Relaxed structures: NiAuCu2

In NiAuCu2, every Ni atom was replaced by Pd or Ir. Each began in the structure of NiAuCu2, and the atoms and the lattice relaxed within its symmetry.

NiAuCu2 (R3m), spin-polarized, relaxed in N12 (VASP):
{"group": "R3m", "cell": {"a": 2.697, "c": 24.864}, "sites": [["Au", "3a", 0, 0, 0.7496], ["Cu", "3a", 0, 0, 0.2519], ["Cu", "3a", 0, 0, 0.5061], ["Ni", "3a", 0, 0, 0.9951]]}

NiAuCu2 (R3m), spin-polarized, relaxed in r2SCAN+rVV10 (our DFT code):
{"group": "R3m", "cell": {"a": 2.675, "c": 24.911}, "sites": [["Au", "3a", 0, 0, 0.75], ["Cu", "3a", 0, 0, 0.2514], ["Cu", "3a", 0, 0, 0.5065], ["Ni", "3a", 0, 0, 0.9948]]}

NiAuCu2 (R3m), spin-polarized, relaxed in HISS (our DFT code) (doubtful):
{"group": "R3m", "cell": {"a": 2.734, "c": 25.44}, "sites": [["Au", "3a", 0, 0, 0.7503], ["Cu", "3a", 0, 0, 0.2509], ["Cu", "3a", 0, 0, 0.5052], ["Ni", "3a", 0, 0, 0.9964]]}

NiAuCu2 (R3m), spin-polarized, relaxed in HSE06 (our DFT code) (doubtful):
{"group": "R3m", "cell": {"a": 2.726, "c": 25.504}, "sites": [["Au", "3a", 0, 0, 0.2498], ["Cu", "3a", 0, 0, 0.4945], ["Cu", "3a", 0, 0, 0.7489], ["Ni", "3a", 0, 0, 0.004]]}

NiAuCu2 (R3m), spin-polarized, relaxed in BLYP (SIESTA):
{"group": "R3m", "cell": {"a": 2.769, "c": 25.547}, "sites": [["Au", "3a", 0, 0, 0.7498], ["Cu", "3a", 0, 0, 0.2516], ["Cu", "3a", 0, 0, 0.507], ["Ni", "3a", 0, 0, 0.9942]]}

PdAuCu2 (R3m), relaxed in PBEsol (our DFT code):
{"group": "R3m", "cell": {"a": 2.736, "c": 25.549}, "sites": [["Au", "3a", 0, 0, 0.2456], ["Cu", "3a", 0, 0, 0.4939], ["Cu", "3a", 0, 0, 0.7526], ["Pd", "3a", 0, 0, 0.0053]]}

PdAuCu2 (R3m), relaxed in N12 (VASP):
{"group": "R3m", "cell": {"a": 2.76, "c": 25.63}, "sites": [["Au", "3a", 0, 0, 0.2457], ["Cu", "3a", 0, 0, 0.494], ["Cu", "3a", 0, 0, 0.7524], ["Pd", "3a", 0, 0, 0.0052]]}

PdAuCu2 (R3m), relaxed in r2SCAN+rVV10 (our DFT code):
{"group": "R3m", "cell": {"a": 2.745, "c": 25.548}, "sites": [["Au", "3a", 0, 0, 0.2453], ["Cu", "3a", 0, 0, 0.4936], ["Cu", "3a", 0, 0, 0.7528], ["Pd", "3a", 0, 0, 0.0056]]}

PdAuCu2 (R3m), relaxed in HISS (our DFT code):
{"group": "R3m", "cell": {"a": 2.776, "c": 25.818}, "sites": [["Au", "3a", 0, 0, 0.2462], ["Cu", "3a", 0, 0, 0.4945], ["Cu", "3a", 0, 0, 0.7517], ["Pd", "3a", 0, 0, 0.0049]]}

PdAuCu2 (R3m), relaxed in HSE06 (our DFT code):
{"group": "R3m", "cell": {"a": 2.776, "c": 25.853}, "sites": [["Au", "3a", 0, 0, 0.7539], ["Cu", "3a", 0, 0, 0.2482], ["Cu", "3a", 0, 0, 0.5056], ["Pd", "3a", 0, 0, 0.995]]}

PdAuCu2 (R3m), relaxed in BLYP (SIESTA):
{"group": "R3m", "cell": {"a": 2.844, "c": 26.37}, "sites": [["Au", "3a", 0, 0, 0.7552], ["Cu", "3a", 0, 0, 0.2469], ["Cu", "3a", 0, 0, 0.5069], ["Pd", "3a", 0, 0, 0.9937]]}

IrAuCu2 (R3m), relaxed in PBEsol (our DFT code):
{"group": "R3m", "cell": {"a": 2.704, "c": 25.89}, "sites": [["Au", "3a", 0, 0, 0.7548], ["Cu", "3a", 0, 0, 0.2475], ["Cu", "3a", 0, 0, 0.5061], ["Ir", "3a", 0, 0, 0.9943]]}

IrAuCu2 (R3m), relaxed in N12 (VASP):
{"group": "R3m", "cell": {"a": 2.715, "c": 26.052}, "sites": [["Au", "3a", 0, 0, 0.7547], ["Cu", "3a", 0, 0, 0.2477], ["Cu", "3a", 0, 0, 0.5059], ["Ir", "3a", 0, 0, 0.9944]]}

IrAuCu2 (R3m), relaxed in r2SCAN+rVV10 (our DFT code):
{"group": "R3m", "cell": {"a": 2.709, "c": 25.912}, "sites": [["Au", "3a", 0, 0, 0.2449], ["Cu", "3a", 0, 0, 0.4937], ["Cu", "3a", 0, 0, 0.7526], ["Ir", "3a", 0, 0, 0.006]]}

IrAuCu2 (R3m), relaxed in HISS (our DFT code):
{"group": "R3m", "cell": {"a": 2.71, "c": 26.293}, "sites": [["Au", "3a", 0, 0, 0.2462], ["Cu", "3a", 0, 0, 0.4946], ["Cu", "3a", 0, 0, 0.7513], ["Ir", "3a", 0, 0, 0.0052]]}

IrAuCu2 (R3m), relaxed in HSE06 (our DFT code):
{"group": "R3m", "cell": {"a": 2.715, "c": 26.379}, "sites": [["Au", "3a", 0, 0, 0.2459], ["Cu", "3a", 0, 0, 0.4945], ["Cu", "3a", 0, 0, 0.7515], ["Ir", "3a", 0, 0, 0.0053]]}

IrAuCu2 (R3m), relaxed in BLYP (SIESTA):
{"group": "R3m", "cell": {"a": 2.795, "c": 26.714}, "sites": [["Au", "3a", 0, 0, 0.2449], ["Cu", "3a", 0, 0, 0.4933], ["Cu", "3a", 0, 0, 0.7527], ["Ir", "3a", 0, 0, 0.0063]]}

IrAuCu2 (R3m), held on the lattice of NiAuCu2, relaxed in r2SCAN (our DFT code):
{"group": "R3m", "cell": {"a": 2.687, "c": 25.027}, "sites": [["Au", "3a", 0, 0, 0.2445], ["Cu", "3a", 0, 0, 0.4937], ["Cu", "3a", 0, 0, 0.7532], ["Ir", "3a", 0, 0, 0.0059]]}

IrAuCu2 (R3m), held on the lattice of NiAuCu2, relaxed in PBEsol (our DFT code):
{"group": "R3m", "cell": {"a": 2.672, "c": 24.86}, "sites": [["Au", "3a", 0, 0, 0.7553], ["Cu", "3a", 0, 0, 0.2468], ["Cu", "3a", 0, 0, 0.5061], ["Ir", "3a", 0, 0, 0.9944]]}

IrAuCu2 (R3m), held on the lattice of NiAuCu2, relaxed in N12 (VASP):
{"group": "R3m", "cell": {"a": 2.697, "c": 24.865}, "sites": [["Au", "3a", 0, 0, 0.2447], ["Cu", "3a", 0, 0, 0.4939], ["Cu", "3a", 0, 0, 0.7531], ["Ir", "3a", 0, 0, 0.0056]]}

IrAuCu2 (R3m), held on the lattice of NiAuCu2, relaxed in r2SCAN+rVV10 (our DFT code):
{"group": "R3m", "cell": {"a": 2.675, "c": 24.91}, "sites": [["Au", "3a", 0, 0, 0.2445], ["Cu", "3a", 0, 0, 0.4937], ["Cu", "3a", 0, 0, 0.7533], ["Ir", "3a", 0, 0, 0.0058]]}

IrAuCu2 (R3m), held on the lattice of NiAuCu2, relaxed in HISS (our DFT code):
{"group": "R3m", "cell": {"a": 2.735, "c": 25.431}, "sites": [["Au", "3a", 0, 0, 0.7542], ["Cu", "3a", 0, 0, 0.2481], ["Cu", "3a", 0, 0, 0.5055], ["Ir", "3a", 0, 0, 0.995]]}

IrAuCu2 (R3m), held on the lattice of NiAuCu2, relaxed in HSE06 (our DFT code):
{"group": "R3m", "cell": {"a": 2.727, "c": 25.497}, "sites": [["Au", "3a", 0, 0, 0.2455], ["Cu", "3a", 0, 0, 0.4944], ["Cu", "3a", 0, 0, 0.7522], ["Ir", "3a", 0, 0, 0.0052]]}

IrAuCu2 (R3m), held on the lattice of NiAuCu2, relaxed in BLYP (SIESTA):
{"group": "R3m", "cell": {"a": 2.769, "c": 25.535}, "sites": [["Au", "3a", 0, 0, 0.7554], ["Cu", "3a", 0, 0, 0.2467], ["Cu", "3a", 0, 0, 0.5066], ["Ir", "3a", 0, 0, 0.994]]}
